Crystal record: LaAlGe2 (P-3m1)

The starting structure is a calculated one, made by putting other elements into a structure from the Materials Project or the Crystallography Open Database and relaxing it with the learned potential PET-OMat.

Our DFT code relaxed the cell in PBEsol, with our DFT code's soft PAW datasets, plane waves to 420 eV, Gaussian smearing of 0.1 eV. A copy was also relaxed with the hybrid HSE06 (our DFT code), the machine-learned potential SevenNet-0 and r2SCAN (our DFT code).

Computing times, on virtual CPUs of a shared AMD EPYC server
Method | k-points | One run
PBEsol (our DFT code) | 11×11×4 | 42 s on 1 CPU
r2SCAN (our DFT code) | 11×11×4 | 35 s on 1 CPU
OFR2 (VASP) | 11×11×4 | not given
HSE06 (our DFT code) | 9×9×3 | 40 s on 6 CPUs
HSEsol (our DFT code) | 9×9×3 | 36 s on 6 CPUs
SevenNet-0 | n/a | under 1 s on 1 CPU
One run is the wall time to compute the 8-atom cell from scratch, at fixed geometry with those k-points, plus any analysis of its bands, orbitals and charges, which differs between methods.

HSE06 tends to make a metal's bands too wide and its moments too large, so a GGA is often nearer to measurement. The density of states is a broadened average over interpolated bands, and can be 20% or more from the value at the Fermi level itself.

The crystal is trigonal (P-3m1). Its primitive cell in extended XYZ format, in Å:
8
Lattice="4.2908 0 0 -2.1454 3.7159 0 0 0 11.2341" pbc="T T T"
Al 0 2.477 4.661
Al 2.145 1.239 6.573
Ge 0 2.477 0.153
Ge 2.145 1.239 11.082
Ge 0 2.477 7.242
Ge 2.145 1.239 3.992
La 0 0 2.089
La 0 0 9.145

Formation energy (eV/atom): PBEsol gives −0.588, HSE06 gives −0.624, SevenNet-0 gives −0.581, r2SCAN gives −0.627
Volume per atom (Å³): PBEsol gives 22.39, HSE06 gives 22.95, SevenNet-0 gives 23.27, r2SCAN gives 23.04
Bulk modulus (GPa): PBEsol gives 73, HSE06 gives 71, SevenNet-0 gives 61, r2SCAN gives 71
Density of states within 0.4 eV of E_F (states/eV per atom): PBEsol gives 0.36, HSE06 gives 0.29, r2SCAN gives 0.33
Shear modulus (GPa): PBEsol gives 28, HSE06 gives 31, SevenNet-0 gives 10, r2SCAN gives 26
Debye temperature from elasticity (K): PBEsol gives 262, HSE06 gives 277, SevenNet-0 gives 156, r2SCAN gives 254

It has no band gap in PBEsol. It has none in HSE06 or HSEsol either.

At 0 K, PBEsol finds no imaginary vibration at the zone centre.